Relaxed structures: ScInGaAlO6

Biaxial strain was applied to ScInGaAlO6 in the (0001) plane. Positive strain is tensile. Indices refer to the conventional cell of the ordered crystal (R3). The atoms and the rest of the lattice relaxed, so that the only stress is the imposed one.

ScInGaAlO6 (R3), -3% biaxial strain in the (0001) plane, relaxed in PBEsol (VASP):
{"group": "R3", "cell": {"a": 5.013, "c": 14.117}, "sites": [["Al", "3a", 0, 0, 0.8494], ["Ga", "3a", 0, 0, 0.6432], ["In", "3a", 0, 0, 0.1424], ["O", "9b", 0.0034, 0.3502, 0.5844], ["O", "9b", 0.0648, 0.6913, 0.4204], ["Sc", "3a", 0, 0, 0.3506]]}

ScInGaAlO6 (R3), -1.5% biaxial strain in the (0001) plane, relaxed in PBEsol (VASP):
{"group": "R3", "cell": {"a": 5.091, "c": 13.93}, "sites": [["Al", "3a", 0, 0, 0.15], ["Ga", "3a", 0, 0, 0.3578], ["In", "3a", 0, 0, 0.8592], ["O", "9b", 0.0168, 0.3357, 0.7486], ["O", "9b", 0.0229, 0.7315, 0.2464], ["Sc", "3a", 0, 0, 0.648]]}

ScInGaAlO6 (R3), +1.5% biaxial strain in the (0001) plane, relaxed in PBEsol (VASP):
{"group": "R3", "cell": {"a": 5.246, "c": 13.577}, "sites": [["Al", "3a", 0, 0, 0.1491], ["Ga", "3a", 0, 0, 0.3592], ["In", "3a", 0, 0, 0.8624], ["O", "9b", 0.0162, 0.3336, 0.7481], ["O", "9b", 0.0197, 0.7313, 0.2466], ["Sc", "3a", 0, 0, 0.6452]]}

ScInGaAlO6 (R3), +3% biaxial strain in the (0001) plane, relaxed in PBEsol (VASP):
{"group": "R3", "cell": {"a": 5.324, "c": 13.411}, "sites": [["Al", "3a", 0, 0, 0.1487], ["Ga", "3a", 0, 0, 0.3597], ["In", "3a", 0, 0, 0.864], ["O", "9b", 0.0007, 0.35, 0.4145], ["O", "9b", 0.0183, 0.7311, 0.2467], ["Sc", "3a", 0, 0, 0.6439]]}

ScInGaAlO6 (R3), +3% biaxial strain in the (0001) plane, other dimensions held, relaxed in PBEsol (VASP):
{"group": "R3", "cell": {"a": 5.324, "c": 13.749}, "sites": [["Al", "3a", 0, 0, 0.1496], ["Ga", "3a", 0, 0, 0.3589], ["In", "3a", 0, 0, 0.8617], ["O", "9b", 0.0009, 0.3497, 0.4149], ["O", "9b", 0.0185, 0.7305, 0.2468], ["Sc", "3a", 0, 0, 0.6448]]}
